Crystal record: HfAuSi2 (P4/nmm)

This crystal was modelled from HfCuSi2 (P4/nmm) by replacing Cu by Au.

Method
Structure relaxed by r2SCAN in our DFT code. Relaxed separately: the hybrid HSE06 (our DFT code), PBEsol (our DFT code) and the machine-learned potential SevenNet-l3i5.

Computing times, on virtual CPUs of a shared AMD EPYC server
Method | k-points | One run
r2SCAN (our DFT code) | 10×10×4 | 58 s on 1 CPU
r2SCAN (VASP) | 10×10×4 | not given
PBEsol (our DFT code) | 10×10×4 | 36 s on 1 CPU
MS0 (VASP) | 10×10×4 | not given
MS2 (GPAW) | 10×10×4 | not given
HSE06 (our DFT code) | 8×8×3 | 48 s on 4 CPUs
HISS (our DFT code) | 8×8×3 | 51 s on 4 CPUs
SevenNet-l3i5 | n/a | under 1 s on 1 CPU
One run is the wall time to compute the 8-atom cell from scratch, at fixed geometry with those k-points, plus any analysis of its bands, orbitals and charges, which differs between methods.

HSE06 tends to make a metal's bands too wide and its moments too large, so a GGA is often nearer to measurement. The density of states is a broadened average over interpolated bands, and can be 20% or more from the value at the Fermi level itself. A review of the runs doubts the density of states from HSE06 (our DFT code) and HISS (our DFT code), as the k-mesh, or the interpolation on it, may be too coarse.

Structure
{"space_group": "P4/nmm (No. 129, origin choice 1)", "abc_angstrom": [3.817, 3.817, 9.202], "angles": [90, 90, 90], "sites": [["Si", "2b", 0, 0, 0.5], ["Si", "2c", 0, 0.5, 0.2047], ["Au", "2a", 0, 0, 0], ["Hf", "2c", 0.5, 0, 0.2766]]}

Stability
At 0 K, r2SCAN finds a vibration that is very soft or unstable.

Properties
Property | Method and value
Formation energy (eV/atom) | r2SCAN gives −0.313, HSE06 gives −0.334, PBEsol gives −0.426, SevenNet-l3i5 gives −0.383
Volume per atom (Å³) | r2SCAN gives 16.76, HSE06 gives 16.73, PBEsol gives 16.41, SevenNet-l3i5 gives 16.84
Density of states at E_F (states/eV per atom) | r2SCAN gives 0.37, HSE06 gives 0.37, PBEsol gives 0.38
Highest phonon at Γ (cm⁻¹) | HSE06 gives 302, PBEsol gives 301, SevenNet-l3i5 gives 291

It has no band gap in r2SCAN, and the states at the Fermi level are mainly Hf d and Si p. It has none in HSE06 or HISS either. BLYP in the program VASP disagrees on the formation energy, giving −0.130 eV/atom.